Relaxed structures: Ca2FePbO6

In Ca2FePbO6, one Ca atom in 8 was replaced by Li or Na. All runs used one cell of 40 atoms, in which the atoms and the lattice relaxed.

Ca2FePbO6 (P21/c), spin-polarized, not the ground state, relaxed in HSE06:
{"group": "P2_1/c", "cell": {"a": 5.427, "b": 5.794, "c": 9.399, "beta": 124.27}, "sites": [["Ca", "4e", 0.2291, 0.0667, 0.7448], ["Fe", "2d", 0.5, 0, 0.5], ["O", "4e", 0.176, 0.1763, 0.4556], ["O", "4e", 0.2418, 0.6947, 0.4385], ["O", "4e", 0.3754, 0.0338, 0.2728], ["Pb", "2a", 0, 0, 0]]}

Ca2FePbO6 (P21/c), spin-polarized, not the ground state, relaxed in PBEsol (doubtful):
{"group": "P2_1/c", "cell": {"a": 5.425, "b": 5.658, "c": 9.428, "beta": 124.32}, "sites": [["Ca", "4e", 0.2683, 0.0609, 0.7502], ["Fe", "2d", 0.5, 0, 0.5], ["O", "4e", 0.1636, 0.0434, 0.2726], ["O", "4e", 0.2732, 0.679, 0.0524], ["O", "4e", 0.3894, 0.2224, 0.0626], ["Pb", "2a", 0, 0, 0]]}

Ca2FePbO6 (P21/c), spin-polarized, not the ground state, relaxed in r2SCAN:
{"group": "P2_1/c", "cell": {"a": 5.431, "b": 5.795, "c": 9.427, "beta": 124.41}, "sites": [["Ca", "4e", 0.229, 0.0678, 0.7458], ["Fe", "2d", 0.5, 0, 0.5], ["O", "4e", 0.173, 0.1756, 0.4541], ["O", "4e", 0.2465, 0.6981, 0.4383], ["O", "4e", 0.3773, 0.035, 0.2724], ["Pb", "2a", 0, 0, 0]]}

Li substituting for Ca in Ca2FePbO6 (P21/c), 1 in 8, spin-polarized, not the ground state, relaxed in HSE06 (doubtful: the result may have an error that comes from the set-up or the analysis):
40
Lattice="5.4528 5.6749 0.0448 -5.3977 5.623 0.0799 5.4832 0.112 7.7596" pbc="T T T"
Fe -2.689 2.817 0.049
Pb 0 5.494 0.176
O -1.155 1.89 0.398
O -1.888 4.49 0.389
O 3.808 4.537 0.485
O -1.183 7.37 0.515
O 2.081 2.637 1.755
Li 0.097 2.266 1.915
O 2.238 8.338 1.87
Ca -2.598 6.006 2.041
Ca 2.841 6.048 2.003
Ca 0 8.833 2.003
O 6.006 5.614 2.058
O 0.592 5.513 2.195
O -0.906 7.325 3.534
O 4.461 7.35 3.498
O 3.862 4.591 3.567
O -1.535 4.815 3.699
Pb 2.648 2.947 3.84
Fe 5.502 5.717 3.946
Pb 2.895 8.592 3.928
Fe 0.047 5.74 3.963
O 6.597 4.091 4.284
O 1.587 6.763 4.269
O 7.064 6.911 4.366
O 0.993 4.231 4.509
O -0.497 6.009 5.719
Ca 5.555 2.65 5.788
Ca 2.738 5.423 5.868
Ca 8.13 5.459 5.859
O 5.03 5.879 5.879
O 3.253 3.101 6.02
Ca 5.635 8.169 5.998
O 3.395 8.725 6.083
O 6.768 4.046 7.29
O 1.701 6.929 7.286
O 7.281 6.994 7.506
O 6.66 9.543 7.53
Pb 0.097 5.738 7.797
Fe 2.806 8.555 7.844

Li substituting for Ca in Ca2FePbO6 (P21/c), 1 in 8, spin-polarized, not the ground state, relaxed in PBEsol (doubtful):
40
Lattice="5.3924 5.6239 0.0078 -5.3806 5.6128 0.0938 5.4073 0.0754 7.7167" pbc="T T T"
Fe -2.685 2.823 0.06
Pb 0.022 5.447 0.189
O -1.121 1.896 0.424
O -1.935 4.487 0.363
O 3.649 4.345 0.541
O -1.197 7.359 0.497
O 1.982 2.573 1.688
O 2.185 8.247 1.848
Li 0.058 2.403 1.873
Ca 2.835 6.027 1.947
Ca -2.6 5.993 2.025
Ca -0.032 8.777 1.996
O 5.941 5.47 2.074
O 0.639 5.408 2.279
O 4.519 7.231 3.391
O 3.853 4.698 3.543
O -0.959 7.296 3.49
O -1.571 4.798 3.676
Pb 2.58 2.936 3.773
Fe 5.418 5.666 3.895
Pb 2.839 8.498 3.919
Fe 0.012 5.686 3.957
O 6.373 4.102 4.234
O 6.909 6.695 4.26
O 1.518 6.769 4.359
O 0.942 4.212 4.574
Ca 5.43 2.597 5.714
O 4.918 5.839 5.682
O -0.594 6.007 5.733
Ca 2.676 5.366 5.839
Ca 7.999 5.363 5.77
Ca 5.582 8.065 5.947
O 3.155 3.054 5.972
O 3.4 8.726 6.038
O 6.692 3.927 7.154
O 1.767 6.96 7.264
O 7.19 6.875 7.409
O 6.488 9.438 7.502
Pb 0.013 5.695 7.765
Fe 2.722 8.478 7.788

Li substituting for Ca in Ca2FePbO6 (P21/c), 1 in 8, spin-polarized, not the ground state, relaxed in r2SCAN (doubtful: the result may have an error that comes from the set-up or the analysis):
40
Lattice="5.455 5.6816 0.0405 -5.4083 5.6377 0.0802 5.4864 0.1053 7.7675" pbc="T T T"
Fe -2.698 2.823 0.049
Pb 0.006 5.501 0.184
O -1.153 1.9 0.41
O -1.908 4.504 0.39
O 3.783 4.509 0.496
O -1.174 7.387 0.507
O 2.07 2.641 1.751
Li 0.099 2.302 1.908
O 2.219 8.337 1.87
Ca -2.612 6.031 2.04
Ca 2.857 6.064 2
Ca -0.013 8.862 2.008
O 5.995 5.61 2.067
O 0.619 5.498 2.233
O -0.908 7.342 3.526
O 4.496 7.348 3.492
O 3.872 4.626 3.571
O -1.544 4.833 3.694
Pb 2.644 2.954 3.843
Fe 5.496 5.725 3.946
Pb 2.893 8.602 3.926
Fe 0.046 5.75 3.969
O 6.571 4.116 4.271
O 1.59 6.785 4.302
O 7.059 6.887 4.351
O 0.979 4.242 4.552
O -0.53 6.04 5.74
Ca 5.555 2.651 5.781
O 5.033 5.869 5.835
Ca 2.74 5.427 5.878
Ca 8.118 5.451 5.85
O 3.253 3.099 6.021
Ca 5.637 8.16 5.999
O 3.403 8.747 6.078
O 6.764 4.031 7.277
O 1.728 6.953 7.313
O 7.284 6.981 7.5
O 6.648 9.545 7.537
Pb 0.079 5.745 7.791
Fe 2.805 8.568 7.847

Na substituting for Ca in Ca2FePbO6 (P21/c), 1 in 8, spin-polarized, not the ground state, relaxed in HSE06:
40
Lattice="5.4778 5.7468 0.0169 -5.3923 5.665 0.0244 5.5129 0.0696 7.7511" pbc="T T T"
Pb 0.013 0.018 0.02
Fe -2.662 2.852 0.024
Pb 0.05 5.616 0.062
O -1.203 1.838 0.331
O -1.711 4.642 0.365
O 3.839 4.628 0.441
O -1.136 7.53 0.35
O 2.238 2.723 1.756
O 2.277 8.386 1.847
Na -0.02 3.112 1.929
Ca 0.005 8.897 1.94
Ca -2.571 6.058 1.994
Ca 2.85 6.09 1.972
O 6.071 5.529 2.139
O 0.589 5.539 2.188
O 4.547 7.278 3.432
O -1.001 7.41 3.446
O 3.985 4.72 3.53
O -1.538 4.67 3.584
Pb 2.731 2.908 3.857
Fe 0.075 5.698 3.907
Fe 5.507 5.764 3.896
Pb 2.867 8.605 3.89
O 6.485 4.186 4.325
O 7.03 6.808 4.26
O 1.65 6.873 4.276
O 1.154 4.1 4.455
O -0.426 5.925 5.649
O 4.997 5.948 5.644
Ca 5.588 2.572 5.804
Ca 2.75 5.41 5.824
Ca 8.181 5.439 5.81
Ca 5.677 8.243 5.934
O 3.311 3.051 5.972
O 3.421 8.785 5.961
O 6.785 3.962 7.307
O 1.76 6.891 7.315
O 7.178 6.873 7.386
O 6.77 9.633 7.483
Fe 2.863 8.599 7.773

Na substituting for Ca in Ca2FePbO6 (P21/c), 1 in 8, spin-polarized, not the ground state, relaxed in r2SCAN:
40
Lattice="5.4771 5.7428 0.0065 -5.4031 5.6719 0.0358 5.5025 0.0648 7.7578" pbc="T T T"
Pb 0.013 0.022 0.022
Fe -2.677 2.848 0.028
Pb 0.043 5.62 0.061
O -1.198 1.847 0.347
O -1.743 4.615 0.373
O 3.814 4.596 0.443
O -1.136 7.525 0.371
O 2.216 2.712 1.754
O 2.249 8.379 1.839
Na -0.04 3.14 1.941
Ca -2.574 6.069 1.993
Ca 2.845 6.092 1.964
Ca -0.014 8.905 1.951
O 6.082 5.516 2.132
O 0.594 5.525 2.19
O 4.553 7.278 3.419
O 3.971 4.718 3.518
O -0.987 7.392 3.454
O -1.552 4.695 3.594
Pb 2.718 2.907 3.857
Fe 0.063 5.706 3.917
Fe 5.499 5.759 3.894
Pb 2.856 8.604 3.893
O 6.468 4.181 4.33
O 7.026 6.799 4.272
O 1.636 6.854 4.287
O 1.108 4.118 4.468
O -0.452 5.941 5.674
O 4.971 5.949 5.655
Ca 5.58 2.566 5.803
Ca 2.726 5.4 5.84
Ca 8.175 5.43 5.81
Ca 5.667 8.233 5.928
O 3.302 3.053 5.971
O 3.42 8.79 5.977
O 6.774 3.961 7.293
O 1.77 6.917 7.328
O 7.199 6.894 7.386
O 6.742 9.628 7.475
Fe 2.845 8.601 7.786
